Ta4CdC3 (P63/mmc)

Ta4CdC3 was modelled from Ti4GaC3 (P63/mmc) by replacing Ga by Cd, then replacing Ti by Ta.

How was it computed?
r2SCAN: meta-GGA DFT (VASP), gave the structure
PET-OMAD-S: machine-learned potential, relaxed for itself

Computing times, on virtual CPUs of a shared AMD EPYC server
Method | k-points | One run
r2SCAN (VASP) | 13×13×2 | not given
r2SCAN (GPAW) | 13×13×2 | 7.9 min on 8 CPUs
PET-OMAD-S | n/a | under 1 s on 1 CPU
One run is the wall time to compute the 16-atom cell from scratch, at fixed geometry with those k-points, plus any analysis of its bands, orbitals and charges, which differs between methods.

The formation energy's elemental references include diamond-cubic C. The density of states is a broadened average over interpolated bands, and can be 20% or more from the value at the Fermi level itself.

What does the calculation predict?
Property | r2SCAN | PET-OMAD-S
Formation energy (eV/atom) | −0.599 | −0.562
Volume per atom (Å³) | 13.34 | 13.09
Bulk modulus (GPa) | n/a | 194
Density of states within 0.4 eV of E_F (states/eV per atom) | 0.27 | n/a

It has no band gap in r2SCAN, and the states at the Fermi level are mainly Ta d.

What is known of its stability?
At 0 K, PET-OMAD-S finds no imaginary vibration in a supercell of 64 atoms.

Where are the atoms?
data_Ta4CdC3
_symmetry_space_group_name_H-M 'P63/mmc'
_symmetry_Int_Tables_number 194
_cell_length_a 3.136
_cell_length_b 3.136
_cell_length_c 25.059
_cell_angle_alpha 90
_cell_angle_beta 90
_cell_angle_gamma 120
loop_
_atom_site_label
_atom_site_fract_x
_atom_site_fract_y
_atom_site_fract_z
C1 0 0 0
C2 0.6667 0.3333 0.1049
Ta1 0 0 0.1517
Ta2 0.3333 0.6667 0.0533
Cd1 0.3333 0.6667 0.25